Relaxed structures: In4BSb5

Biaxial strain was applied to In4BSb5 in the (001) plane. Positive strain is tensile. Indices refer to the conventional cell of the ordered crystal (Imm2). The atoms and the rest of the lattice relaxed, so that the only stress is the imposed one.

In4BSb5 (Imm2), relaxed in r2SCAN+D4+SOC:
{"group": "Imm2", "cell": {"a": 4.404, "b": 22.237, "c": 6.299}, "sites": [["B", "2a", 0, 0, 0.982], ["In", "4d", 0, 0.1917, 0.0068], ["In", "4d", 0, 0.4101, 0.9939], ["Sb", "2b", 0, 0.5, 0.6746], ["Sb", "4d", 0, 0.0835, 0.7705], ["Sb", "4d", 0, 0.3, 0.7756]]}

In4BSb5 (Imm2), relaxed in HSE03:
{"group": "Imm2", "cell": {"a": 4.417, "b": 22.298, "c": 6.327}, "sites": [["B", "2a", 0, 0, 0.9807], ["In", "4d", 0, 0.1918, 0.0073], ["In", "4d", 0, 0.41, 0.9943], ["Sb", "2b", 0, 0.5, 0.6744], ["Sb", "4d", 0, 0.0834, 0.7709], ["Sb", "4d", 0, 0.3, 0.7751]]}

In4BSb5 (Imm2), -0.5% biaxial strain in the (001) plane, relaxed in r2SCAN:
{"group": "Imm2", "cell": {"a": 4.404, "b": 22.207, "c": 6.355}, "sites": [["B", "2a", 0, 0, 0.0192], ["In", "4d", 0, 0.1918, 0.9926], ["In", "4d", 0, 0.4101, 0.0059], ["Sb", "2b", 0, 0.5, 0.3251], ["Sb", "4d", 0, 0.0836, 0.2295], ["Sb", "4d", 0, 0.2999, 0.2248]]}

In4BSb5 (Imm2), -0.5% biaxial strain in the (001) plane, relaxed in PBEsol:
{"group": "Imm2", "cell": {"a": 4.365, "b": 22.067, "c": 6.319}, "sites": [["B", "2a", 0, 0, 0.0162], ["In", "4d", 0, 0.1914, 0.9934], ["In", "4d", 0, 0.4108, 0.0069], ["Sb", "2b", 0, 0.5, 0.3292], ["Sb", "4d", 0, 0.0831, 0.229], ["Sb", "4d", 0, 0.3, 0.223]]}

In4BSb5 (Imm2), -0.5% biaxial strain in the (001) plane, relaxed in r2SCAN+D4+SOC:
{"group": "Imm2", "cell": {"a": 4.382, "b": 22.126, "c": 6.33}, "sites": [["B", "2a", 0, 0, 0.0177], ["In", "4d", 0, 0.1917, 0.9933], ["In", "4d", 0, 0.4102, 0.0062], ["Sb", "2b", 0, 0.5, 0.3255], ["Sb", "4d", 0, 0.0836, 0.2294], ["Sb", "4d", 0, 0.3, 0.2245]]}

In4BSb5 (Imm2), -0.5% biaxial strain in the (001) plane, relaxed in HSE06:
{"group": "Imm2", "cell": {"a": 4.387, "b": 22.15, "c": 6.346}, "sites": [["B", "2a", 0, 0, 0.9814], ["In", "4d", 0, 0.1919, 0.007], ["In", "4d", 0, 0.41, 0.9943], ["Sb", "2b", 0, 0.5, 0.6747], ["Sb", "4d", 0, 0.0835, 0.7709], ["Sb", "4d", 0, 0.3, 0.7748]]}

In4BSb5 (Imm2), -0.5% biaxial strain in the (001) plane, relaxed in HSE03:
{"group": "Imm2", "cell": {"a": 4.395, "b": 22.186, "c": 6.356}, "sites": [["B", "2a", 0, 0, 0.0189], ["In", "4d", 0, 0.1918, 0.9928], ["In", "4d", 0, 0.4101, 0.0058], ["Sb", "2b", 0, 0.5, 0.3257], ["Sb", "4d", 0, 0.0834, 0.2291], ["Sb", "4d", 0, 0.3, 0.225]]}

In4BSb5 (Imm2), +0.5% biaxial strain in the (001) plane, relaxed in r2SCAN:
{"group": "Imm2", "cell": {"a": 4.448, "b": 22.43, "c": 6.294}, "sites": [["B", "2a", 0, 0, 0.0199], ["In", "4d", 0, 0.1918, 0.9924], ["In", "4d", 0, 0.4099, 0.0059], ["Sb", "2b", 0, 0.5, 0.325], ["Sb", "4d", 0, 0.0836, 0.2297], ["Sb", "4d", 0, 0.3, 0.2246]]}

In4BSb5 (Imm2), +0.5% biaxial strain in the (001) plane, relaxed in PBEsol:
{"group": "Imm2", "cell": {"a": 4.409, "b": 22.289, "c": 6.254}, "sites": [["B", "2a", 0, 0, 0.9831], ["In", "4d", 0, 0.1913, 0.0068], ["In", "4d", 0, 0.4106, 0.9932], ["Sb", "2b", 0, 0.5, 0.6709], ["Sb", "4d", 0, 0.083, 0.7709], ["Sb", "4d", 0, 0.3, 0.7771]]}

In4BSb5 (Imm2), +0.5% biaxial strain in the (001) plane, relaxed in r2SCAN+D4+SOC:
{"group": "Imm2", "cell": {"a": 4.426, "b": 22.348, "c": 6.268}, "sites": [["B", "2a", 0, 0, 0.0183], ["In", "4d", 0, 0.1917, 0.9931], ["In", "4d", 0, 0.41, 0.0061], ["Sb", "2b", 0, 0.5, 0.3254], ["Sb", "4d", 0, 0.0835, 0.2296], ["Sb", "4d", 0, 0.3, 0.2243]]}

In4BSb5 (Imm2), +0.5% biaxial strain in the (001) plane, relaxed in HSE06:
{"group": "Imm2", "cell": {"a": 4.431, "b": 22.373, "c": 6.287}, "sites": [["B", "2a", 0, 0, 0.0194], ["In", "4d", 0, 0.1918, 0.9928], ["In", "4d", 0, 0.4098, 0.0056], ["Sb", "2b", 0, 0.5, 0.3251], ["Sb", "4d", 0, 0.0834, 0.2293], ["Sb", "4d", 0, 0.3, 0.225]]}

In4BSb5 (Imm2), +0.5% biaxial strain in the (001) plane, relaxed in HSE03:
{"group": "Imm2", "cell": {"a": 4.439, "b": 22.409, "c": 6.297}, "sites": [["B", "2a", 0, 0, 0.0197], ["In", "4d", 0, 0.1918, 0.9926], ["In", "4d", 0, 0.4099, 0.0057], ["Sb", "2b", 0, 0.5, 0.3256], ["Sb", "4d", 0, 0.0833, 0.2292], ["Sb", "4d", 0, 0.3, 0.2249]]}

In4BSb5 (Imm2), +1% biaxial strain in the (001) plane, relaxed in r2SCAN:
{"group": "Imm2", "cell": {"a": 4.47, "b": 22.542, "c": 6.263}, "sites": [["B", "2a", 0, 0, 0.0203], ["In", "4d", 0, 0.1917, 0.9923], ["In", "4d", 0, 0.4098, 0.0058], ["Sb", "2b", 0, 0.5, 0.325], ["Sb", "4d", 0, 0.0835, 0.2297], ["Sb", "4d", 0, 0.3, 0.2245]]}

In4BSb5 (Imm2), +1% biaxial strain in the (001) plane, relaxed in PBEsol:
{"group": "Imm2", "cell": {"a": 4.431, "b": 22.4, "c": 6.221}, "sites": [["B", "2a", 0, 0, 0.0172], ["In", "4d", 0, 0.1913, 0.9931], ["In", "4d", 0, 0.4105, 0.0068], ["Sb", "2b", 0, 0.5, 0.3292], ["Sb", "4d", 0, 0.083, 0.2291], ["Sb", "4d", 0, 0.3, 0.2228]]}

In4BSb5 (Imm2), +1% biaxial strain in the (001) plane, relaxed in r2SCAN+D4+SOC:
{"group": "Imm2", "cell": {"a": 4.448, "b": 22.459, "c": 6.236}, "sites": [["B", "2a", 0, 0, 0.0186], ["In", "4d", 0, 0.1916, 0.993], ["In", "4d", 0, 0.4099, 0.0061], ["Sb", "2b", 0, 0.5, 0.3254], ["Sb", "4d", 0, 0.0834, 0.2296], ["Sb", "4d", 0, 0.3, 0.2242]]}

In4BSb5 (Imm2), +1% biaxial strain in the (001) plane, relaxed in HSE06:
{"group": "Imm2", "cell": {"a": 4.453, "b": 22.484, "c": 6.258}, "sites": [["B", "2a", 0, 0, 0.0199], ["In", "4d", 0, 0.1918, 0.9927], ["In", "4d", 0, 0.4098, 0.0056], ["Sb", "2b", 0, 0.5, 0.3251], ["Sb", "4d", 0, 0.0834, 0.2294], ["Sb", "4d", 0, 0.3001, 0.2249]]}

In4BSb5 (Imm2), +1% biaxial strain in the (001) plane, relaxed in HSE03:
{"group": "Imm2", "cell": {"a": 4.461, "b": 22.521, "c": 6.268}, "sites": [["B", "2a", 0, 0, 0.0201], ["In", "4d", 0, 0.1918, 0.9925], ["In", "4d", 0, 0.4099, 0.0056], ["Sb", "2b", 0, 0.5, 0.3256], ["Sb", "4d", 0, 0.0833, 0.2293], ["Sb", "4d", 0, 0.3001, 0.2247]]}

In4BSb5 (Imm2), +1% biaxial strain in the (001) plane, other dimensions held, relaxed in r2SCAN:
{"group": "Imm2", "cell": {"a": 4.47, "b": 22.542, "c": 6.325}, "sites": [["B", "2a", 0, 0, 0.0209], ["In", "4d", 0, 0.192, 0.9922], ["In", "4d", 0, 0.4099, 0.0056], ["Sb", "2b", 0, 0.5, 0.3247], ["Sb", "4d", 0, 0.0836, 0.2295], ["Sb", "4d", 0, 0.3001, 0.2249]]}

In4BSb5 (Imm2), +1% biaxial strain in the (001) plane, other dimensions held, relaxed in PBEsol:
{"group": "Imm2", "cell": {"a": 4.431, "b": 22.4, "c": 6.287}, "sites": [["B", "2a", 0, 0, 0.0179], ["In", "4d", 0, 0.1915, 0.9929], ["In", "4d", 0, 0.4105, 0.0065], ["Sb", "2b", 0, 0.5, 0.3286], ["Sb", "4d", 0, 0.083, 0.2289], ["Sb", "4d", 0, 0.3001, 0.2233]]}

In4BSb5 (Imm2), +1% biaxial strain in the (001) plane, other dimensions held, relaxed in r2SCAN+D4+SOC:
{"group": "Imm2", "cell": {"a": 4.448, "b": 22.459, "c": 6.299}, "sites": [["B", "2a", 0, 0, 0.0193], ["In", "4d", 0, 0.1918, 0.9929], ["In", "4d", 0, 0.41, 0.0059], ["Sb", "2b", 0, 0.5, 0.325], ["Sb", "4d", 0, 0.0835, 0.2294], ["Sb", "4d", 0, 0.3001, 0.2247]]}

In4BSb5 (Imm2), +1% biaxial strain in the (001) plane, other dimensions held, relaxed in HSE06:
{"group": "Imm2", "cell": {"a": 4.453, "b": 22.484, "c": 6.317}, "sites": [["B", "2a", 0, 0, 0.0204], ["In", "4d", 0, 0.192, 0.9925], ["In", "4d", 0, 0.4099, 0.0054], ["Sb", "2b", 0, 0.5, 0.3248], ["Sb", "4d", 0, 0.0834, 0.2292], ["Sb", "4d", 0, 0.3001, 0.2253]]}

In4BSb5 (Imm2), +1% biaxial strain in the (001) plane, other dimensions held, relaxed in HSE03:
{"group": "Imm2", "cell": {"a": 4.461, "b": 22.521, "c": 6.327}, "sites": [["B", "2a", 0, 0, 0.0207], ["In", "4d", 0, 0.1919, 0.9924], ["In", "4d", 0, 0.41, 0.0054], ["Sb", "2b", 0, 0.5, 0.3253], ["Sb", "4d", 0, 0.0834, 0.2291], ["Sb", "4d", 0, 0.3002, 0.2251]]}
